Crystal record: Mn3Zn (R-3m)

This crystal was built from Co3Zn (R-3m) by replacing Co by Mn.

How was it computed?
Structure relaxed by PBEsol in the program VASP. Relaxed separately: the machine-learned potential PET-OMat-S and LDA (Quantum ESPRESSO).

Computing times, on virtual CPUs of a shared Intel Xeon server
Method | k-points | One run
PBEsol (VASP) | 18×18×18 | not given
LDA (Quantum ESPRESSO) | 18×18×18 | 6.3 min on 16 CPUs
PET-OMat-S | n/a | under 1 s on 1 CPU
PBEsol+DMFT (w2dynamics) | 18×18×18 | not given
One run is the wall time to compute the 4-atom cell from scratch, at fixed geometry with those k-points, plus any analysis of its bands, orbitals and charges, which differs between methods. DMFT's k-points and times are for primitive cells, which can have fewer atoms, and one run covers its bands and all the iterations of its loop.

The formation energy's elemental references include antiferromagnetic fcc Mn. The anisotropy is the energy with the spins across an axis, as a mean over such directions, less that with them along it. Here that axis is the crystal's main axis of symmetry. It is the spin-orbit part alone, with no dipolar or shape energy, for a perfectly ordered crystal at 0 K, from the magnetic force theorem on a finer k-mesh than the one listed (in the first method, 29×29×29). In tests on 17 metals, PBEsol gave the measured sign for 16, but came within a factor of two for only 10. Bulk Mn3Zn was computed with parallel spins. At its relaxed geometry under PBEsol, one antiparallel start ends within 15 meV per magnetic atom, so the true order is left open.

Where are the atoms?
Trigonal, R-3m (No. 166, hexagonal axes), with a = 2.492 Å, c = 24.677 Å
Mn 3a (0, 0, 0), 6c (0, 0, 0.2554)
Zn 3b (0, 0, 1/2)

What does the calculation predict?
Method | Formation energy (eV/atom) | Spin moment per atom (μB) | Volume per atom (Å³) | Magnetocrystalline anisotropy (positive for an easy axis), in meV/atom
PBEsol | 0.061 | 0.20 | 11.06 | 0.013
PET-OMat-S | 0.070 | n/a | 11.67 | n/a
LDA | n/a | 0.00 | n/a | n/a

It has no band gap in PBEsol, and the states at the Fermi level are mainly Mn d. Dynamical mean-field theory (PBEsol+DMFT in w2dynamics; U = 6 eV and J = 0.76 eV on Mn d) describes the paramagnet at 600 K. Such results depend on U and J. The paramagnet is a Fermi liquid. It has a mass enhancement of 2.0 and unscreened d moments of up to 0.9 μB.

What is known of its stability?
At 0 K, PET-OMat-S finds no imaginary vibration in a supercell of 64 atoms. In PBEsol it is unstable against its elements.